Relaxed structures: WO3

One point defect at a time was put into WO3: H interstitial; Li interstitial. The perfect cell has 32 atoms. Its lattice was held, and the atoms relaxed.

WO3 (Cmcm), relaxed in r2SCAN:
{"group": "Cmcm", "cell": {"a": 5.468, "b": 5.506, "c": 7.43}, "sites": [["O", "4a", 0, 0, 0], ["O", "8g", 0.2474, 0.27, 0.75], ["W", "4c", 0, 0.0639, 0.75]]}

A neutral H interstitial in WO3 (Cmcm), 32-atom cell, spin-polarized, relaxed in r2SCAN:
{"group": "C2/m", "cell": {"a": 11.012, "b": 10.937, "c": 9.248, "beta": 126.54}, "sites": [["H", "2c", 0, 0, 0.5], ["O", "2a", 0, 0, 0], ["O", "2b", 0, 0.5, 0], ["O", "4e", 0.25, 0.25, 0], ["O", "4h", 0, 0.2503, 0.5], ["O", "4i", 0.2492, 0.5, 0.4998], ["O", "8j", 0.0095, 0.3739, 0.2497], ["O", "8j", 0.0099, 0.1265, 0.2499], ["O", "8j", 0.2402, 0.3763, 0.7503], ["O", "8j", 0.2412, 0.1242, 0.751], ["W", "4i", 0.1565, 0.5, 0.2498], ["W", "4i", 0.1569, 0, 0.25], ["W", "8j", 0.0933, 0.2501, 0.7501]]}

A neutral H interstitial in WO3 (Cmcm), 32-atom cell, spin-polarized, relaxed in PBE:
{"group": "C2/m", "cell": {"a": 11.108, "b": 11.042, "c": 9.326, "beta": 126.55}, "sites": [["H", "2c", 0, 0, 0.5], ["O", "2a", 0, 0, 0], ["O", "2b", 0, 0.5, 0], ["O", "4e", 0.25, 0.25, 0], ["O", "4h", 0, 0.2504, 0.5], ["O", "4i", 0.2492, 0.5, 0.4998], ["O", "8j", 0.0089, 0.3735, 0.2497], ["O", "8j", 0.0094, 0.127, 0.2499], ["O", "8j", 0.2408, 0.3767, 0.7503], ["O", "8j", 0.2418, 0.1237, 0.751], ["W", "4i", 0.1558, 0.5, 0.2497], ["W", "4i", 0.1562, 0, 0.25], ["W", "8j", 0.094, 0.2502, 0.7501]]}
